Computed properties of Ni2CuPb (Pmmn)

Ni2CuPb was built from Ni2CuSn (Pmmn) by replacing Sn by Pb.

Structure relaxed by r2SCAN in the program VASP. Relaxed separately: PBEsol (VASP) and the machine-learned potential PET-OMat-S.

Computing times, on virtual CPUs of a shared Intel Xeon server
Method | k-points | One run
r2SCAN (VASP) | 9×7×9 | not given
r2SCAN (GPAW) | 9×7×9 | 8.8 min on 8 CPUs
PBEsol (VASP) | 9×7×9 | not given
mBEEF (VASP) | 9×7×9 | not given
PET-OMat-S | n/a | under 1 s on 1 CPU
One run is the wall time to compute the 8-atom cell from scratch, at fixed geometry with those k-points, plus any analysis of its bands, orbitals and charges, which differs between methods.

The properties listed below are for a state with no moment on Ni. The density of states is a broadened average over interpolated bands, and can be 20% or more from the value at the Fermi level itself. A review of the runs doubts the density of states, as the average over energy may be far from the value at the Fermi level itself, and can even change the other way.

Property | r2SCAN | PBEsol | PET-OMat-S
Formation energy (eV/atom) | 0.161 | 0.116 | 0.158
Volume per atom (Å³) | 13.82 | 13.59 | 14.33
Bulk modulus (GPa) | n/a | n/a | 96
Density of states at E_F (states/eV per atom) | 0.53 | 0.56 | n/a

It has no band gap in r2SCAN, and the states at the Fermi level are mainly Ni d.

At 0 K, PET-OMat-S finds no imaginary vibration in a supercell of 64 atoms. In r2SCAN it is unstable against its elements.

{"space_group": "Pmmn (No. 59, origin choice 1)", "abc_angstrom": [4.321, 5.485, 4.665], "angles": [90, 90, 90], "sites": [["Ni", "4e", 0, 0.2552, 0.8276], ["Cu", "2a", 0, 0, 0.2727], ["Pb", "2b", 0, 0.5, 0.3254]]}